Relaxed structures: In3GaAs4

In In3GaAs4, one As atom in 16 (site 4 of 4) was replaced by P, Sb or Te. All runs used one cell of 32 atoms, in which the atoms and the lattice relaxed.

P substituting for As (site 4 of 4) in In3GaAs4 (R3m), 1 in 16, relaxed in r2SCAN:
{"group": "R3m", "cell": {"a": 8.472, "c": 41.524}, "sites": [["As", "3a", 0, 0, 0.5013], ["As", "3a", 0, 0, 0.7494], ["As", "3a", 0, 0, 0.9964], ["As", "9b", 0.0001, 0.5, 0.7491], ["As", "9b", 0.0009, 0.5005, 0.9962], ["As", "9b", 0.1669, 0.3338, 0.5866], ["As", "9b", 0.1673, 0.3346, 0.8351], ["Ga", "3a", 0, 0, 0.3108], ["Ga", "9b", 0.0005, 0.5002, 0.3122], ["In", "3a", 0, 0, 0.0601], ["In", "3a", 0, 0, 0.5647], ["In", "3a", 0, 0, 0.8131], ["In", "9b", 0.0001, 0.5001, 0.8124], ["In", "9b", 0.0001, 0.5001, 0.06], ["In", "9b", 0.1698, 0.3397, 0.8986], ["P", "3a", 0, 0, 0.2535]]}

P substituting for As (site 4 of 4) in In3GaAs4 (R3m), 1 in 16, relaxed in PBEsol:
{"group": "R3m", "cell": {"a": 8.446, "c": 41.405}, "sites": [["As", "3a", 0, 0, 0.5013], ["As", "3a", 0, 0, 0.7494], ["As", "3a", 0, 0, 0.9964], ["As", "9b", 0.0001, 0.5, 0.7491], ["As", "9b", 0.001, 0.5005, 0.9962], ["As", "9b", 0.167, 0.3339, 0.5866], ["As", "9b", 0.1673, 0.3346, 0.8351], ["Ga", "3a", 0, 0, 0.3109], ["Ga", "9b", 0.0005, 0.5002, 0.3124], ["In", "3a", 0, 0, 0.06], ["In", "3a", 0, 0, 0.5647], ["In", "3a", 0, 0, 0.8131], ["In", "9b", 0.0001, 0.5001, 0.8124], ["In", "9b", 0.0001, 0.5001, 0.06], ["In", "9b", 0.17, 0.34, 0.8986], ["P", "3a", 0, 0, 0.2535]]}

Sb substituting for As (site 4 of 4) in In3GaAs4 (R3m), 1 in 16, relaxed in r2SCAN:
{"group": "R3m", "cell": {"a": 8.533, "c": 41.867}, "sites": [["As", "3a", 0, 0, 0.5031], ["As", "3a", 0, 0, 0.7513], ["As", "3a", 0, 0, 0.9986], ["As", "9b", 0.0001, 0.5, 0.7507], ["As", "9b", 0.0017, 0.5009, 0.5026], ["As", "9b", 0.167, 0.3339, 0.5798], ["As", "9b", 0.168, 0.3361, 0.3329], ["Ga", "3a", 0, 0, 0.1847], ["Ga", "9b", 0.001, 0.5005, 0.1875], ["In", "3a", 0, 0, 0.4395], ["In", "3a", 0, 0, 0.6889], ["In", "3a", 0, 0, 0.9355], ["In", "9b", 0.0003, 0.5001, 0.4394], ["In", "9b", 0.0004, 0.5002, 0.6875], ["In", "9b", 0.1734, 0.3467, 0.2701], ["Sb", "3a", 0, 0, 0.2468]]}

Sb substituting for As (site 4 of 4) in In3GaAs4 (R3m), 1 in 16, relaxed in PBEsol:
{"group": "R3m", "cell": {"a": 8.506, "c": 41.703}, "sites": [["As", "3a", 0, 0, 0.5013], ["As", "3a", 0, 0, 0.7486], ["As", "3a", 0, 0, 0.9969], ["As", "9b", 0.0007, 0.5004, 0.2535], ["As", "9b", 0.0027, 0.5014, 0.5004], ["As", "9b", 0.1667, 0.3334, 0.0826], ["As", "9b", 0.1675, 0.335, 0.3307], ["Ga", "3a", 0, 0, 0.3154], ["Ga", "9b", 0.1672, 0.3343, 0.646], ["In", "3a", 0, 0, 0.0605], ["In", "3a", 0, 0, 0.5645], ["In", "3a", 0, 0, 0.8111], ["In", "9b", 0.0135, 0.5067, 0.5633], ["In", "9b", 0.1668, 0.3335, 0.3939], ["In", "9b", 0.1668, 0.3336, 0.1458], ["Sb", "3a", 0, 0, 0.2531]]}

Te substituting for As (site 4 of 4) in In3GaAs4 (R3m), 1 in 16, relaxed in r2SCAN:
{"group": "R3m", "cell": {"a": 8.55, "c": 42.061}, "sites": [["As", "3a", 0, 0, 0.501], ["As", "3a", 0, 0, 0.7487], ["As", "3a", 0, 0, 0.9973], ["As", "9b", 0.0001, 0.5001, 0.749], ["As", "9b", 0.0006, 0.5003, 0.5001], ["As", "9b", 0.0037, 0.5019, 0.2542], ["As", "9b", 0.1684, 0.3369, 0.3306], ["Ga", "3a", 0, 0, 0.3184], ["Ga", "9b", 0.1684, 0.3369, 0.6467], ["In", "3a", 0, 0, 0.0605], ["In", "3a", 0, 0, 0.5636], ["In", "3a", 0, 0, 0.8111], ["In", "9b", 0.0001, 0.5, 0.0605], ["In", "9b", 0.0255, 0.5128, 0.5623], ["In", "9b", 0.1677, 0.3353, 0.1452], ["Te", "3a", 0, 0, 0.2535]]}

Te substituting for As (site 4 of 4) in In3GaAs4 (R3m), 1 in 16, relaxed in PBEsol:
{"group": "R3m", "cell": {"a": 8.519, "c": 41.902}, "sites": [["As", "3a", 0, 0, 0.0009], ["As", "3a", 0, 0, 0.2486], ["As", "3a", 0, 0, 0.4973], ["As", "9b", 0.0001, 0.5, 0.249], ["As", "9b", 0.0005, 0.5003, 0], ["As", "9b", 0.0041, 0.502, 0.7542], ["As", "9b", 0.1685, 0.337, 0.8305], ["Ga", "3a", 0, 0, 0.8184], ["Ga", "9b", 0.1684, 0.3367, 0.1468], ["In", "3a", 0, 0, 0.0635], ["In", "3a", 0, 0, 0.3111], ["In", "3a", 0, 0, 0.5606], ["In", "9b", 0.0001, 0.5, 0.5605], ["In", "9b", 0.0252, 0.5126, 0.0624], ["In", "9b", 0.1676, 0.3352, 0.6452], ["Te", "3a", 0, 0, 0.7536]]}
